Computed properties of Cd4TeSSe2 (P3m1)

Cd4TeSSe2 was built from Cd2SSe (P3m1; itself made from CdSe by substitution) by making a 1 + 1 superlattice of S and Te (0001) planes.

We optimised the atoms and lattice with plane-wave PBEsol in VASP, keeping the symmetry. We then ran the hybrid HSE06 (PySCF) on the result. For comparison we relaxed it with the machine-learned potential MACE-MPA-0.

Computing times, on virtual CPUs of a shared server
Method | k-points | One run
PBEsol (VASP) | 6×6×2 | not given
LAK (VASP) | 6×6×2 | not given
HSE06 (PySCF) | 4×4×1 | 39 min on 1 CPU
MACE-MPA-0 | n/a | under 1 s on 1 CPU
One run is the wall time to compute the 8-atom cell from scratch, at fixed geometry with those k-points, plus any analysis of its bands, orbitals and charges, which differs between methods.

Spin-orbit coupling is left out of the properties listed below, though the crystal holds Te. The formation energy's elemental references include the S8 molecule.

Band gap (eV): PBEsol gives 0.00, HSE06 gives 0.65
Formation energy (eV/atom): PBEsol gives −0.504, MACE-MPA-0 gives −0.582
Volume per atom (Å³): PBEsol gives 28.78, MACE-MPA-0 gives 30.84
Bulk modulus (GPa): PBEsol gives 50, MACE-MPA-0 gives 39
Shear modulus (GPa): MACE-MPA-0 gives 14
Debye temperature from elasticity (K): MACE-MPA-0 gives 173

It has no band gap in PBEsol. The force field Stillinger-Weber disagrees on the Debye temperature from elasticity, giving 244 K.

At 0 K, PBEsol finds no imaginary vibration at the zone centre.

data_Cd4TeSSe2
_symmetry_space_group_name_H-M 'P3m1'
_symmetry_Int_Tables_number 156
_cell_length_a 4.332
_cell_length_b 4.332
_cell_length_c 14.165
_cell_angle_alpha 90
_cell_angle_beta 90
_cell_angle_gamma 120
loop_
_atom_site_label
_atom_site_fract_x
_atom_site_fract_y
_atom_site_fract_z
Te1 0.6667 0.3333 0.1843
S1 0.6667 0.3333 0.6903
Se1 0 0 0.4508
Se2 0 0 0.9253
Cd1 0 0 0.2654
Cd2 0 0 0.7383
Cd3 0.6667 0.3333 0.9858
Cd4 0.6667 0.3333 0.5115